Crystal record: Cs2MgCdAsP (I212121)

This crystal was built from Cs2MgCdP2 (P-4m2) by replacing 50% of the P by As in an ordered pattern.

Our DFT code relaxed the cell in HSE06, with our DFT code's soft PAW datasets, plane waves to 420 eV, Gaussian smearing of 0.02 eV. That geometry also served for SCAN (VASP). A copy was also relaxed with r2SCAN (our DFT code) and the machine-learned potential PET-MAD-S 1.6.

Computing times, on virtual CPUs of a shared Intel Xeon server
Method | k-points | One run
HSE06 (our DFT code) | 4×4×4 | 4.7 min on 4 CPUs
HSE06 (VASP) | 3×3×3 | not given
r2SCAN (our DFT code) | 4×4×4 | 2.3 min on 2 CPUs
SCAN (VASP) | 4×4×4 | not given
DSH (VASP) | 2×2×2 | not given
PET-MAD-S 1.6 | n/a | 1.3 s on 1 CPU
One run is the wall time to compute the 12-atom cell from scratch, at fixed geometry with those k-points, plus any analysis of its bands, orbitals and charges, which differs between methods. One run of DSH (VASP) leaves out the run for its permittivity. Semilocal runs correct the energies, forces and stresses of HSE06 (VASP) for a coarse k-mesh, and a single run's time leaves them out.

The formation energy's elemental references include orthorhombic P.

Orthorhombic, I212121 (No. 24), with a = 6.478 Å, b = 6.482 Å, c = 17.705 Å
Mg 4b (1/4, 0.506, 0)
As 4c (0, 1/4, 0.9135)
P 4c (0, 1/4, 0.4182)
Cd 4b (1/4, 0.996, 0)
Cs 4c (0, 1/4, 0.6733), 4c (0, 1/4, 0.1724)

Property | Method and value
Band gap (eV) | HSE06 gives 1.38, r2SCAN gives 1.12, SCAN gives 1.03
Formation energy (eV/atom) | HSE06 gives −0.594, r2SCAN gives −0.668, PET-MAD-S 1.6 gives −0.675
Volume per atom (Å³) | HSE06 gives 30.97, r2SCAN gives 30.56, PET-MAD-S 1.6 gives 30.25
Bulk modulus (GPa) | PET-MAD-S 1.6 gives 22
Harmonic-mean electron mass (m_e) | r2SCAN gives 0.247
Harmonic-mean hole mass (m_e) | r2SCAN gives 0.61

In HSE06 the gap is nearly direct in this ordered cell. PBEsol+D3 in the program GPAW disagrees on the band gap, giving 0.65 eV. The hybrid DSH in the program VASP disagrees on the band gap, giving 1.75 eV.

At 0 K, PET-MAD-S 1.6 finds no imaginary vibration in a supercell of 48 atoms.